Relaxed structures: W2MoCrN4

One point defect at a time was put into W2MoCrN4: Mo vacancy; W vacancy. The perfect cell has 32 atoms. Its lattice was held, and the atoms relaxed.

A neutral Mo vacancy in W2MoCrN4 (P-3m1), 32-atom cell, relaxed in PBEsol (VASP) (doubtful):
{"group": "P-3m1", "cell": {"a": 5.645, "c": 11.03}, "sites": [["Cr", "1b", 0, 0, 0.5], ["Cr", "3f", 0, 0.5, 0.5], ["Mo", "3e", 0, 0.5, 0], ["N", "2d", "1/3", "2/3", 0.1331], ["N", "2d", "1/3", "2/3", 0.3818], ["N", "6i", 0.1661, 0.3322, 0.6188], ["N", "6i", 0.1682, 0.3364, 0.8655], ["W", "2c", 0, 0, 0.2513], ["W", "6i", 0.0039, 0.502, 0.7423]]}

A neutral W vacancy in W2MoCrN4 (P-3m1), 32-atom cell, spin-polarized, relaxed in PBEsol (VASP) (doubtful):
{"group": "P3m1", "cell": {"a": 5.645, "c": 11.03}, "sites": [["Cr", "1a", 0, 0, 0.4828], ["Cr", "3d", 0.5142, 0.0283, 0.4982], ["Mo", "1a", 0, 0, 0.0167], ["Mo", "3d", 0.0005, 0.5002, 0.0022], ["N", "1b", "1/3", "2/3", 0.1374], ["N", "1b", "1/3", "2/3", 0.3804], ["N", "1c", "2/3", "1/3", 0.6206], ["N", "1c", "2/3", "1/3", 0.8651], ["N", "3d", 0.1667, 0.3333, 0.618], ["N", "3d", 0.1667, 0.3335, 0.8643], ["N", "3d", 0.3337, 0.1668, 0.1322], ["N", "3d", 0.3386, 0.1693, 0.3842], ["W", "1a", 0, 0, 0.7419], ["W", "3d", 0.0029, 0.5015, 0.7415], ["W", "3d", 0.5008, 0.0016, 0.2579]]}
